Relaxed structures: UCoP2

A uniaxial stress strained UCoP2 along [001]. Positive strain is tensile. Indices refer to the conventional cell of the ordered crystal (P4/nmm). The atoms and the rest of the lattice relaxed, so that the only stress is the imposed one.

UCoP2 (P4/nmm), spin-polarized, relaxed in LDA (doubtful):
{"group": "P4/nmm", "origin": 2, "cell": {"a": 3.644, "c": 8.855}, "sites": [["Co", "2b", 0.25, 0.75, 0.5], ["P", "2a", 0.25, 0.75, 0], ["P", "2c", 0.25, 0.25, 0.3516], ["U", "2c", 0.25, 0.25, 0.7621]]}

UCoP2 (P4/nmm), spin-polarized, relaxed in HSE06 (doubtful):
{"group": "P4/nmm", "origin": 2, "cell": {"a": 3.747, "c": 9.234}, "sites": [["Co", "2b", 0.25, 0.75, 0.5], ["P", "2a", 0.25, 0.75, 0], ["P", "2c", 0.25, 0.25, 0.3701], ["U", "2c", 0.25, 0.25, 0.7586]]}

UCoP2 (P4/nmm), +1% uniaxial strain along [001], spin-polarized, relaxed in PBEsol:
{"group": "P4/nmm", "origin": 2, "cell": {"a": 3.635, "c": 9.172}, "sites": [["Co", "2b", 0.25, 0.75, 0.5], ["P", "2a", 0.25, 0.75, 0], ["P", "2c", 0.25, 0.25, 0.3571], ["U", "2c", 0.25, 0.25, 0.764]]}

UCoP2 (P4/nmm), +1% uniaxial strain along [001], spin-polarized, relaxed in LDA (doubtful):
{"group": "P4/nmm", "origin": 2, "cell": {"a": 3.631, "c": 8.942}, "sites": [["Co", "2b", 0.25, 0.75, 0.5], ["P", "2a", 0.25, 0.75, 0], ["P", "2c", 0.25, 0.25, 0.3531], ["U", "2c", 0.25, 0.25, 0.7625]]}

UCoP2 (P4/nmm), +1% uniaxial strain along [001], spin-polarized, relaxed in r2SCAN (doubtful):
{"group": "P4/nmm", "origin": 2, "cell": {"a": 3.633, "c": 9.79}, "sites": [["Co", "2b", 0.25, 0.75, 0.5], ["P", "2a", 0.25, 0.75, 0], ["P", "2c", 0.25, 0.25, 0.3703], ["U", "2c", 0.25, 0.25, 0.7674]]}

UCoP2 (P4/nmm), +1% uniaxial strain along [001], spin-polarized, relaxed in HSE06 (doubtful):
{"group": "P4/nmm", "origin": 2, "cell": {"a": 3.736, "c": 9.326}, "sites": [["Co", "2b", 0.25, 0.75, 0.5], ["P", "2a", 0.25, 0.75, 0], ["P", "2c", 0.25, 0.25, 0.3707], ["U", "2c", 0.25, 0.25, 0.7587]]}

UCoP2 (P4/nmm), +2% uniaxial strain along [001], spin-polarized, relaxed in PBEsol:
{"group": "P4/nmm", "origin": 2, "cell": {"a": 3.623, "c": 9.263}, "sites": [["Co", "2b", 0.25, 0.75, 0.5], ["P", "2a", 0.25, 0.75, 0], ["P", "2c", 0.25, 0.25, 0.3585], ["U", "2c", 0.25, 0.25, 0.7645]]}

UCoP2 (P4/nmm), +2% uniaxial strain along [001], spin-polarized, relaxed in LDA (doubtful):
{"group": "P4/nmm", "origin": 2, "cell": {"a": 3.619, "c": 9.031}, "sites": [["Co", "2b", 0.25, 0.75, 0.5], ["P", "2a", 0.25, 0.75, 0], ["P", "2c", 0.25, 0.25, 0.3547], ["U", "2c", 0.25, 0.25, 0.7629]]}

UCoP2 (P4/nmm), +2% uniaxial strain along [001], spin-polarized, relaxed in r2SCAN (doubtful):
{"group": "P4/nmm", "origin": 2, "cell": {"a": 3.624, "c": 9.887}, "sites": [["Co", "2b", 0.25, 0.75, 0.5], ["P", "2a", 0.25, 0.75, 0], ["P", "2c", 0.25, 0.25, 0.3711], ["U", "2c", 0.25, 0.25, 0.7679]]}

UCoP2 (P4/nmm), +2% uniaxial strain along [001], spin-polarized, relaxed in HSE06 (doubtful):
{"group": "P4/nmm", "origin": 2, "cell": {"a": 3.723, "c": 9.418}, "sites": [["Co", "2b", 0.25, 0.75, 0.5], ["P", "2a", 0.25, 0.75, 0], ["P", "2c", 0.25, 0.25, 0.3712], ["U", "2c", 0.25, 0.25, 0.759]]}

UCoP2 (P4/nmm), +3% uniaxial strain along [001], spin-polarized, relaxed in PBEsol (doubtful):
{"group": "P4/nmm", "origin": 2, "cell": {"a": 3.611, "c": 9.353}, "sites": [["Co", "2b", 0.25, 0.75, 0.5], ["P", "2a", 0.25, 0.75, 0], ["P", "2c", 0.25, 0.25, 0.3598], ["U", "2c", 0.25, 0.25, 0.7649]]}

UCoP2 (P4/nmm), +3% uniaxial strain along [001], spin-polarized, relaxed in LDA (doubtful):
{"group": "P4/nmm", "origin": 2, "cell": {"a": 3.607, "c": 9.119}, "sites": [["Co", "2b", 0.25, 0.75, 0.5], ["P", "2a", 0.25, 0.75, 0], ["P", "2c", 0.25, 0.25, 0.3562], ["U", "2c", 0.25, 0.25, 0.7634]]}

UCoP2 (P4/nmm), +3% uniaxial strain along [001], spin-polarized, relaxed in r2SCAN (doubtful):
{"group": "P4/nmm", "origin": 2, "cell": {"a": 3.614, "c": 9.984}, "sites": [["Co", "2b", 0.25, 0.75, 0.5], ["P", "2a", 0.25, 0.75, 0], ["P", "2c", 0.25, 0.25, 0.3718], ["U", "2c", 0.25, 0.25, 0.7683]]}

UCoP2 (P4/nmm), +3% uniaxial strain along [001], other dimensions held, spin-polarized, relaxed in PBEsol:
{"group": "P4/nmm", "origin": 2, "cell": {"a": 3.647, "c": 9.353}, "sites": [["Co", "2b", 0.25, 0.75, 0.5], ["P", "2a", 0.25, 0.75, 0], ["P", "2c", 0.25, 0.25, 0.3611], ["U", "2c", 0.25, 0.25, 0.7647]]}

UCoP2 (P4/nmm), +3% uniaxial strain along [001], other dimensions held, spin-polarized, relaxed in LDA (doubtful):
{"group": "P4/nmm", "origin": 2, "cell": {"a": 3.644, "c": 9.119}, "sites": [["Co", "2b", 0.25, 0.75, 0.5], ["P", "2a", 0.25, 0.75, 0], ["P", "2c", 0.25, 0.25, 0.3571], ["U", "2c", 0.25, 0.25, 0.763]]}

UCoP2 (P4/nmm), +3% uniaxial strain along [001], other dimensions held, spin-polarized, relaxed in r2SCAN (doubtful):
{"group": "P4/nmm", "origin": 2, "cell": {"a": 3.643, "c": 9.984}, "sites": [["Co", "2b", 0.25, 0.75, 0.5], ["P", "2a", 0.25, 0.75, 0], ["P", "2c", 0.25, 0.25, 0.3722], ["U", "2c", 0.25, 0.25, 0.768]]}

UCoP2 (P4/nmm), +3% uniaxial strain along [001], other dimensions held, spin-polarized, relaxed in HSE06 (doubtful):
{"group": "P4/nmm", "origin": 2, "cell": {"a": 3.747, "c": 9.51}, "sites": [["Co", "2b", 0.25, 0.75, 0.5], ["P", "2a", 0.25, 0.75, 0], ["P", "2c", 0.25, 0.25, 0.3723], ["U", "2c", 0.25, 0.25, 0.7586]]}
